Relaxed structures: Co4PdAl5

Films of Co4PdAl5 were cut with (110) or (101) faces. Each has the bulk's composition, and bare surfaces. Indices refer to the conventional cell of the ordered crystal (P4/mmm). The in-plane lattice was held at the bulk's, and all atoms relaxed.

The (101) surface of Co4PdAl5 (P4/mmm), 11.0 Å film, spin-polarized, relaxed in PBEsol:
40
Lattice="15.2632 0 0 0 2.8077 0 0 0 23.5168" pbc="T T F"
Co 9.105 0 6.578
Al 1.333 1.404 6.582
Co 11.471 0 7.002
Al 4.334 1.404 7.178
Pd 14.713 0 7.53
Al 7.31 1.404 7.515
Co 2.631 0 8.088
Al 10.005 1.404 8.286
Al 12.746 1.404 8.534
Co 5.579 0 8.635
Al 0.882 1.404 9.248
Co 8.303 0 9.327
Al 3.824 1.404 9.794
Co 11.16 0 9.911
Pd 14.112 0 10.322
Al 6.63 1.404 10.365
Co 2.112 0 10.843
Al 9.447 1.404 10.985
Co 4.953 0 11.452
Al 12.273 1.404 11.543
Al 0.408 1.404 11.974
Co 7.728 0 12.065
Al 3.234 1.404 12.531
Co 10.569 0 12.673
Pd 13.832 0 13.195
Al 6.051 1.404 13.151
Co 1.521 0 13.606
Al 8.857 1.404 13.723
Co 4.378 0 14.19
Al 11.799 1.404 14.269
Co 7.101 0 14.882
Al 15.198 1.404 14.983
Al 2.676 1.404 15.231
Co 10.05 0 15.429
Pd 13.231 0 15.987
Al 5.371 1.404 16.001
Al 8.347 1.404 16.339
Co 1.209 0 16.515
Co 3.576 0 16.938
Al 11.348 1.404 16.935
